Relaxed structures: Cu3Se2

One point defect at a time was put into Cu3Se2: Cu vacancy (8-fold site); Cu vacancy (7-fold site); O interstitial. The perfect cell has 30 atoms. Its lattice was held, and the atoms relaxed.

Cu3Se2 (Cm), relaxed in r2SCAN:
{"group": "Cm", "cell": {"a": 8.953, "b": 8.953, "c": 4.323, "beta": 90.0}, "sites": [["Cu", "2a", 0.1453, 0.5, 0.76], ["Cu", "2a", 0.3547, 0, 0.7606], ["Cu", "4b", 0, 0.1453, 0.2397], ["Cu", "4b", 0.25, 0.25, 0], ["Se", "2a", 0.2301, 0, 0.2648], ["Se", "2a", 0.27, 0.5, 0.2644], ["Se", "4b", 0.5, 0.2301, 0.7354]]}

A neutral Cu vacancy (8-fold site) in Cu3Se2 (Cm), 30-atom cell, relaxed in r2SCAN:
29
Lattice="6.3308 0 4.3234 0 6.3308 4.3234 -6.3308 -6.3308 4.3234" pbc="T T T"
Se 1.454 1.698 3.151
Se -1.394 -1.702 3.255
Cu -0.922 2.242 3.296
Cu 0.022 0.011 4.315
Cu -4.101 -5.451 5.318
Cu -2.266 -0.884 5.334
Se -4.615 -1.398 5.404
Cu 4.126 -0.928 5.444
Cu 2.244 0.919 5.367
Se 1.711 4.83 5.428
Se 1.741 -1.451 5.513
Se -1.702 1.484 5.506
Se 4.619 1.461 5.453
Cu -0.966 -4.136 7.504
Cu -5.397 -2.243 7.513
Se -1.494 -1.752 7.461
Se 1.486 1.732 7.535
Se 4.87 4.619 7.521
Se 1.403 -4.591 7.566
Cu 0.875 -2.249 7.648
Cu 0.963 4.115 7.624
Cu -0.886 2.274 7.65
Cu -3.168 -3.192 8.619
Cu -0.013 0.002 8.698
Cu 3.184 3.176 8.68
Cu -2.238 -0.959 9.668
Se -1.76 1.408 9.699
Cu 2.231 0.972 9.772
Cu -0.007 -0.006 12.934

A neutral Cu vacancy (8-fold site) in Cu3Se2 (Cm), 30-atom cell, relaxed in PBE:
29
Lattice="6.389 0 4.3746 0 6.389 4.3746 -6.389 -6.389 4.3746" pbc="T T T"
Se 1.468 1.712 3.183
Se -1.402 -1.719 3.294
Cu -0.93 2.264 3.337
Cu 0.024 0.012 4.363
Cu -4.144 -5.507 5.377
Cu -2.283 -0.886 5.392
Cu 2.266 0.926 5.429
Se -4.655 -1.407 5.468
Cu 4.167 -0.938 5.51
Se 4.663 1.474 5.521
Se 1.724 4.87 5.495
Se 1.757 -1.466 5.584
Se -1.716 1.503 5.577
Se -1.514 -1.768 7.544
Cu -0.98 -4.176 7.589
Cu -5.444 -2.262 7.6
Se 1.505 1.748 7.622
Se 4.914 4.662 7.606
Se 1.411 -4.632 7.656
Cu 0.875 -2.267 7.743
Cu -0.888 2.292 7.746
Cu 0.975 4.153 7.717
Cu -3.198 -3.224 8.719
Cu -0.011 0.005 8.811
Cu 3.215 3.207 8.785
Cu -2.261 -0.971 9.78
Se -1.779 1.418 9.812
Cu 2.251 0.986 9.891
Cu -0.011 -0.008 13.082

A neutral Cu vacancy (7-fold site) in Cu3Se2 (Cm), 30-atom cell, relaxed in r2SCAN:
29
Lattice="6.3308 0 4.3234 0 6.3308 4.3234 -6.3308 -6.3308 4.3234" pbc="T T T"
Se -1.442 -1.709 3.187
Se 1.45 1.787 3.201
Cu -0.863 2.302 3.282
Cu -3.188 -3.164 4.337
Cu 0.027 0.027 4.287
Cu 3.109 3.194 4.327
Cu 0.029 6.274 4.327
Cu 4.094 -0.922 5.348
Cu 2.243 0.929 5.348
Cu -4.107 -5.423 5.425
Cu -2.28 -0.933 5.356
Se -1.72 1.445 5.45
Se 1.703 4.869 5.44
Se -4.655 -1.489 5.463
Se 1.711 -1.454 5.451
Se 4.622 1.456 5.459
Se 1.447 -4.64 7.513
Se -1.475 -1.719 7.513
Se 1.457 1.723 7.511
Se 4.952 4.615 7.524
Cu -0.928 -4.094 7.611
Cu 0.93 -2.235 7.604
Cu -0.926 2.239 7.6
Cu 0.941 4.106 7.572
Cu 3.192 3.192 8.61
Cu 0.001 -0.023 8.661
Cu -2.258 -0.942 9.748
Cu 2.233 0.885 9.68
Se -1.722 1.443 9.778

A neutral Cu vacancy (7-fold site) in Cu3Se2 (Cm), 30-atom cell, relaxed in PBE:
29
Lattice="6.389 0 4.3746 0 6.389 4.3746 -6.389 -6.389 4.3746" pbc="T T T"
Se -1.455 -1.723 3.219
Se 1.461 1.808 3.236
Cu -0.874 2.321 3.326
Cu 0.026 0.027 4.337
Cu -3.218 -3.196 4.389
Cu 3.138 3.223 4.38
Cu 0.028 6.332 4.38
Cu -2.298 -0.942 5.414
Cu 4.131 -0.932 5.407
Cu 2.262 0.937 5.407
Cu -4.145 -5.472 5.492
Se -4.697 -1.503 5.524
Se 1.726 -1.469 5.516
Se -1.736 1.459 5.521
Se 4.664 1.469 5.528
Se 1.719 4.914 5.509
Se 1.459 -4.685 7.599
Se -1.491 -1.735 7.599
Se 1.471 1.739 7.594
Se 5.002 4.656 7.611
Cu -0.937 -4.131 7.708
Cu 0.94 -2.255 7.694
Cu -0.935 2.26 7.695
Cu 0.951 4.146 7.661
Cu 3.221 3.22 8.712
Cu -0.001 -0.023 8.764
Cu 2.253 0.897 9.789
Cu -2.277 -0.95 9.867
Se -1.736 1.458 9.899

A neutral O interstitial in Cu3Se2 (Cm), 30-atom cell, relaxed in r2SCAN:
31
Lattice="6.3308 0 4.3234 0 6.3308 4.3234 -6.3308 -6.3308 4.3234" pbc="T T T"
Se 1.16 1.563 2.839
Se -1.473 -1.788 3.142
Cu -1.03 2.285 3.414
O 2.507 1.679 3.998
Cu -0.089 -0.042 4.225
Cu -3.163 -3.241 4.279
Cu -4.076 -5.521 5.189
Cu -2.214 -0.966 5.325
Cu 4.168 -0.954 5.33
Se 1.745 4.737 5.288
Se -4.575 -1.499 5.408
Se 1.689 -1.4 5.404
Se -1.74 -4.861 5.51
Se -1.675 1.417 5.526
Se 4.85 1.387 5.537
Cu 2.461 0.804 5.76
Se 1.46 -4.657 7.421
Cu -5.508 -2.294 7.426
Cu 1.005 -2.275 7.523
Se -1.317 -1.627 7.47
Cu 0.932 4.129 7.498
Se 4.812 4.632 7.461
Cu -0.868 -4.069 7.646
Se 1.496 1.752 7.604
Cu -0.882 2.206 7.669
Cu -2.889 -3.013 8.572
Cu -6.307 -0.06 8.587
Cu 0.047 0.028 8.688
Cu 3.149 3.211 8.711
Cu -2.217 -0.873 9.654
Cu 2.304 0.868 9.689

A neutral O interstitial in Cu3Se2 (Cm), 30-atom cell, relaxed in PBE:
31
Lattice="6.389 0 4.3746 0 6.389 4.3746 -6.389 -6.389 4.3746" pbc="T T T"
Se 1.16 1.57 2.867
Se -1.481 -1.807 3.177
Cu -1.052 2.306 3.448
O 2.526 1.707 4.05
Cu -3.185 -3.27 4.333
Cu -0.084 -0.047 4.273
Cu -4.106 -5.558 5.247
Cu -2.232 -0.978 5.382
Cu 4.211 -0.972 5.396
Se 1.763 4.799 5.368
Se -4.616 -1.516 5.483
Se 1.7 -1.431 5.478
Se -1.743 -4.903 5.575
Se -1.69 1.428 5.59
Se 4.885 1.395 5.602
Cu 2.466 0.796 5.806
Se 1.475 -4.698 7.507
Cu -5.552 -2.307 7.532
Se 4.861 4.677 7.55
Cu 1.016 -2.294 7.628
Se -1.327 -1.638 7.553
Cu 0.944 4.155 7.589
Cu -0.876 -4.106 7.743
Se 1.516 1.755 7.686
Cu -0.886 2.221 7.754
Cu -2.939 -3.016 8.641
Cu -6.363 -0.052 8.7
Cu 0.052 0.021 8.791
Cu 3.171 3.238 8.811
Cu -2.231 -0.876 9.772
Cu 2.324 0.877 9.803
